Ag2VOF5 (P31)

The starting structure is that of Li2VOF5 (P31), with Li replaced by Ag.

Method
VASP relaxed the atoms and the lattice in PBE+U, with PBE PAW potentials (O, F, V_pv, Ag), a 520 eV cutoff, Gaussian smearing of 0.05 eV, U = 3.25 eV on V d and 5×5×2 k-points along the computed cell's own vectors. r2SCAN was run once at that geometry, with no U, from the same starting spins. The spins are collinear and spin–orbit coupling is left out, so no moment has an orbital part. An atom's moment is the part within a sphere round it, so the atoms' moments needn't add up to the cell's.

Computing times, on virtual CPUs of a shared server
Method | k-points | Work | Runs | Total CPU time
PBE+U (VASP) | 5×5×2 | 1 cell of 27 atoms, relaxed | 5 | 4.9 h
r2SCAN (VASP) | 5×5×2 | 1 cell of 27 atoms, fixed geometry | 1 | 2.1 h
A total includes any relaxation, mostly from another method's geometry, and further runs for band edges, spin states, other properties or references, whose cells and meshes can differ.

The PBE+U formation energy is against the pure elements, each relaxed by the same method but with no U on V. It includes the fitted corrections of Wang et al. (2021) that the Materials Project uses: −0.687 eV for each O, −0.462 eV for each F and −1.700 eV for each V. In a test on known compounds, such values lay typically 0.05 eV per atom from measured enthalpies, and over 0.18 in one case of ten. It doesn't show whether the crystal is stable against other compounds.

Structure
The crystal is trigonal, P31 (No. 144), with a = 5.565 Å, c = 14.823 Å. These and the sites are of the conventional cell, and the computed one has 27 atoms.

Element | Site | Position | Spin moment in PBE+U (μB) | Spin moment in r2SCAN (μB)
O | 3a | 0.1053, 0.3827, 0.0812 | 0.00 | 0.00
F | 3a | 0.3879, 0.4537, 0.2645 | 0.00 | 0.00
F | 3a | 0.0068, 0.6547, 0.5981 | 0.00 | 0.00
F | 3a | 0.1050, 0.7248, 0.2532 | 0.00 | 0.00
F | 3a | 0.0679, 0.4445, 0.3972 | 0.00 | 0.00
F | 3a | 0.0097, 0.3511, 0.7350 | 0.00 | 0.00
V | 3a | 0.3310, 0.6136, 0.0076 | 0.00 | 0.00
Ag | 3a | 0.7270, 0.3583, 0.1640 | 0.00 | 0.00
Ag | 3a | 0.0780, 0.0427, 0.1660 | 0.00 | 0.00

Results
Property | Method and value
Net spin moment of the 27-atom cell | PBE+U gives 0.00 μB, r2SCAN gives 0.00 μB
Formation energy | PBE+U gives −2.115 eV/atom
Volume | PBE+U gives 14.72 Å³ per atom

In PBE+U the state given has no atom with a moment of 0.1 μB or more, and a gap at the computed k-points. Its spins started with sizes of 3 μB on V. The crystal was first relaxed from a start with parallel spins, and one other pattern of signs was then tried at that geometry. That ended with much the same moments as the first. An order that wasn't tried may lie lower. The relaxation kept the symmetry of the atoms and their starting spins. Any distortions of under 0.02 Å were then averaged out.